Relaxed structures: InSb

In InSb, one In atom in 16 was replaced by Al or Hg. All runs used one cell of 32 atoms, in which the atoms and the lattice relaxed.

InSb (F-43m), relaxed in MS-PBEl (VASP):
{"group": "F-43m", "cell": {"a": 6.577}, "sites": [["In", "4a", 0, 0, 0], ["Sb", "4d", 0.25, 0.25, 0.75]]}

InSb (F-43m), relaxed in vdW-DF-C09 (SIESTA):
{"group": "F-43m", "cell": {"a": 6.568}, "sites": [["In", "4a", 0, 0, 0], ["Sb", "4d", 0.25, 0.25, 0.75]]}

Al substituting for In in InSb (F-43m), 1 in 16, relaxed in r2SCAN (VASP):
{"group": "I-43m", "cell": {"a": 13.058}, "sites": [["Al", "2a", 0, 0, 0], ["In", "6b", 0, 0, 0.5], ["In", "24g", 0.0001, 0.2481, 0.2481], ["Sb", "8c", 0.1194, 0.1194, 0.8806], ["Sb", "24g", 0.1246, 0.3741, 0.6259]]}

Al substituting for In in InSb (F-43m), 1 in 16, relaxed in PBEsol (GPAW):
{"group": "I-43m", "cell": {"a": 12.955}, "sites": [["Al", "2a", 0, 0, 0], ["In", "6b", 0, 0, 0.5], ["In", "24g", 0, 0.2483, 0.2483], ["Sb", "8c", 0.1197, 0.1197, 0.8803], ["Sb", "24g", 0.1246, 0.3741, 0.6259]]}

Al substituting for In in InSb (F-43m), 1 in 16, relaxed in MS-PBEl (VASP):
{"group": "I-43m", "cell": {"a": 13.112}, "sites": [["Al", "2a", 0, 0, 0], ["In", "6b", 0, 0, 0.5], ["In", "24g", 0.0003, 0.2478, 0.2478], ["Sb", "8c", 0.1196, 0.1196, 0.8804], ["Sb", "24g", 0.1244, 0.3739, 0.6261]]}

Al substituting for In in InSb (F-43m), 1 in 16, relaxed in vdW-DF-C09 (SIESTA):
{"group": "I-43m", "cell": {"a": 13.088}, "sites": [["Al", "2a", 0, 0, 0], ["In", "6b", 0, 0, 0.5], ["In", "24g", 0.0002, 0.2483, 0.7517], ["Sb", "8c", 0.1196, 0.1196, 0.8804], ["Sb", "24g", 0.1247, 0.3742, 0.6258]]}

Hg substituting for In in InSb (F-43m), 1 in 16, relaxed in r2SCAN (VASP):
{"group": "I-43m", "cell": {"a": 13.09}, "sites": [["Hg", "2a", 0, 0, 0], ["In", "6b", 0, 0, 0.5], ["In", "24g", 0.0018, 0.2494, 0.7506], ["Sb", "8c", 0.1235, 0.1235, 0.8765], ["Sb", "24g", 0.1247, 0.1247, 0.3742]]}

Hg substituting for In in InSb (F-43m), 1 in 16, relaxed in PBEsol (GPAW):
{"group": "I-43m", "cell": {"a": 12.984}, "sites": [["Hg", "2a", 0, 0, 0], ["In", "6b", 0, 0, 0.5], ["In", "24g", 0.0017, 0.2495, 0.7505], ["Sb", "8c", 0.1234, 0.1234, 0.8766], ["Sb", "24g", 0.1246, 0.1246, 0.3741]]}

Hg substituting for In in InSb (F-43m), 1 in 16, relaxed in MS-PBEl (VASP):
{"group": "I-43m", "cell": {"a": 13.138}, "sites": [["Hg", "2a", 0, 0, 0], ["In", "6b", 0, 0, 0.5], ["In", "24g", 0.003, 0.2496, 0.7504], ["Sb", "8c", 0.1227, 0.1227, 0.8773], ["Sb", "24g", 0.1244, 0.1244, 0.3734]]}

Hg substituting for In in InSb (F-43m), 1 in 16, relaxed in vdW-DF-C09 (SIESTA):
{"group": "I-43m", "cell": {"a": 13.12}, "sites": [["Hg", "2a", 0, 0, 0], ["In", "6b", 0, 0, 0.5], ["In", "24g", 0.0016, 0.2495, 0.7505], ["Sb", "8c", 0.1235, 0.1235, 0.8765], ["Sb", "24g", 0.1247, 0.1247, 0.3742]]}
